Crystal record: HgGaAlS3Se (P1)

The starting structure is a calculated one from the Open Quantum Materials Database.

Our DFT code relaxed the cell in r2SCAN, with our DFT code's soft PAW datasets, plane waves to 500 eV, Gaussian smearing of 0.02 eV. That geometry also served for the hybrid HSE06 (our DFT code). A copy was also relaxed with PBEsol (our DFT code) and the machine-learned potential SevenNet-l3i5.

Computing times, on virtual CPUs of a shared AMD EPYC server
Method | k-points | One run
r2SCAN (our DFT code) | 5×5×5 | 85 s on 1 CPU
PBEsol (our DFT code) | 5×5×5 | 65 s on 1 CPU
MVS (VASP) | 5×5×5 | not given
MS2 (GPAW) | 5×5×5 | not given
HISS (our DFT code) | 3×3×3 | 57 s on 1 CPU
HSE06 (our DFT code) | 3×3×3 | 54 s on 1 CPU
SevenNet-l3i5 | n/a | under 1 s on 1 CPU
One run is the wall time to compute the 7-atom cell from scratch, at fixed geometry with those k-points, plus any analysis of its bands, orbitals and charges, which differs between methods.

Spin-orbit coupling is left out of the properties listed below, though the crystal holds Hg. The formation energy's elemental references include the S8 molecule.

The crystal is triclinic (P1). Its primitive cell in extended XYZ format, in Å:
7
Lattice="2.3528 -5.1052 0.0016 2.3858 1.193 5.0161 -6.4783 0.0176 -0.022" pbc="T T T"
Al -0.863 -0.342 3.71
S -2.984 0.012 3.015
S 0.157 -1.523 2.072
S 2.313 -3.418 4.288
Ga 2.355 -1.931 2.543
Se -2.889 -2.849 0.673
Hg 4.728 -3.891 5.016

Al has 3 S at 2.26 and 1 Se at 2.40 Å; Ga has 3 S at 2.28 to 2.29 and 1 Se at 2.41 Å; Hg has 3 S at 2.57 to 2.59 and 1 Se at 2.64 Å.

At 0 K, r2SCAN finds no imaginary vibration at the zone centre.

Property | r2SCAN | HSE06 | PBEsol | SevenNet-l3i5
Band gap (eV) | 2.01 | 2.58 | 1.55 | n/a
Formation energy (eV/atom) | −0.818 | n/a | −0.684 | −0.667
Volume per atom (Å³) | 23.62 | n/a | 22.92 | 24.40
Mean static permittivity | 11.0 | n/a | 11.4 | n/a
Bulk modulus (GPa) | n/a | n/a | 40 | 35
Harmonic-mean electron mass (m_e) | 0.213 | n/a | 0.185 | n/a
Harmonic-mean hole mass (m_e) | 0.48 | n/a | 0.39 | n/a

In r2SCAN the gap is direct; the valence edge is mainly S p and Se p.